Relaxed structures: Zn2SSe

In Zn2SSe, one Zn atom in 16 (next to 1 S and 3 Se) was replaced by Al or Ga. All runs used one cell of 32 atoms, in which the atoms and the lattice relaxed.

Al substituting for Zn (next to 1 S and 3 Se) in Zn2SSe (P63mc), 1 in 16, relaxed in r2SCAN (VASP):
{"group": "P3m1", "cell": {"a": 7.851, "c": 12.792}, "sites": [["Al", "1a", 0, 0, 0.7544], ["S", "1a", 0, 0, 0.9331], ["S", "1b", "1/3", "2/3", 0.4401], ["S", "3d", 0.3331, 0.1665, 0.4387], ["S", "3d", 0.5006, 0.0013, 0.9392], ["Se", "1c", "2/3", "1/3", 0.1879], ["Se", "1c", "2/3", "1/3", 0.6853], ["Se", "3d", 0.1656, 0.3312, 0.6877], ["Se", "3d", 0.1664, 0.3327, 0.1865], ["Zn", "1b", "1/3", "2/3", 0.256], ["Zn", "1c", "2/3", "1/3", 0.492], ["Zn", "1c", "2/3", "1/3", 0.9961], ["Zn", "3d", 0.166, 0.332, 0.4908], ["Zn", "3d", 0.1688, 0.3376, 0.9946], ["Zn", "3d", 0.3332, 0.1666, 0.2558], ["Zn", "3d", 0.5027, 0.0055, 0.7584]]}

Al substituting for Zn (next to 1 S and 3 Se) in Zn2SSe (P63mc), 1 in 16, relaxed in PBE (GPAW):
{"group": "P3m1", "cell": {"a": 7.947, "c": 12.943}, "sites": [["Al", "1a", 0, 0, 0.7545], ["S", "1a", 0, 0, 0.9335], ["S", "1b", "1/3", "2/3", 0.4399], ["S", "3d", 0.3334, 0.1667, 0.4384], ["S", "3d", 0.5007, 0.0013, 0.94], ["Se", "1c", "2/3", "1/3", 0.188], ["Se", "1c", "2/3", "1/3", 0.6854], ["Se", "3d", 0.1657, 0.3314, 0.688], ["Se", "3d", 0.1664, 0.3327, 0.1863], ["Zn", "1b", "1/3", "2/3", 0.2556], ["Zn", "1c", "2/3", "1/3", 0.4915], ["Zn", "1c", "2/3", "1/3", 0.9968], ["Zn", "3d", 0.1659, 0.3319, 0.49], ["Zn", "3d", 0.1688, 0.3375, 0.9943], ["Zn", "3d", 0.333, 0.1665, 0.2553], ["Zn", "3d", 0.5029, 0.0058, 0.7592]]}

Ga substituting for Zn (next to 1 S and 3 Se) in Zn2SSe (P63mc), 1 in 16, spin-polarized, relaxed in r2SCAN (VASP):
{"group": "P3m1", "cell": {"a": 7.834, "c": 12.89}, "sites": [["Ga", "1a", 0, 0, 0.7568], ["S", "1a", 0, 0, 0.9493], ["S", "1b", "1/3", "2/3", 0.435], ["S", "3d", 0.0004, 0.5002, 0.9382], ["S", "3d", 0.3337, 0.1668, 0.4379], ["Se", "1c", "2/3", "1/3", 0.186], ["Se", "1c", "2/3", "1/3", 0.6862], ["Se", "3d", 0.1668, 0.3337, 0.1875], ["Se", "3d", 0.1712, 0.3424, 0.6827], ["Zn", "1b", "1/3", "2/3", 0.2548], ["Zn", "1c", "2/3", "1/3", 0.4942], ["Zn", "1c", "2/3", "1/3", 0.995], ["Zn", "3d", 0.1678, 0.3355, 0.4911], ["Zn", "3d", 0.1678, 0.3355, 0.9973], ["Zn", "3d", 0.334, 0.167, 0.256], ["Zn", "3d", 0.5007, 0.0014, 0.7569]]}

Ga substituting for Zn (next to 1 S and 3 Se) in Zn2SSe (P63mc), 1 in 16, spin-polarized, relaxed in PBE (GPAW):
{"group": "P3m1", "cell": {"a": 7.921, "c": 13.02}, "sites": [["Ga", "1a", 0, 0, 0.7568], ["S", "1a", 0, 0, 0.9485], ["S", "1b", "1/3", "2/3", 0.4353], ["S", "3d", 0.0004, 0.5002, 0.9384], ["S", "3d", 0.3337, 0.1669, 0.4378], ["Se", "1c", "2/3", "1/3", 0.186], ["Se", "1c", "2/3", "1/3", 0.6865], ["Se", "3d", 0.1668, 0.3337, 0.1876], ["Se", "3d", 0.1714, 0.3428, 0.6829], ["Zn", "1b", "1/3", "2/3", 0.2551], ["Zn", "1c", "2/3", "1/3", 0.4943], ["Zn", "1c", "2/3", "1/3", 0.9948], ["Zn", "3d", 0.1675, 0.335, 0.4909], ["Zn", "3d", 0.168, 0.3359, 0.9974], ["Zn", "3d", 0.334, 0.167, 0.2557], ["Zn", "3d", 0.5007, 0.0014, 0.7571]]}
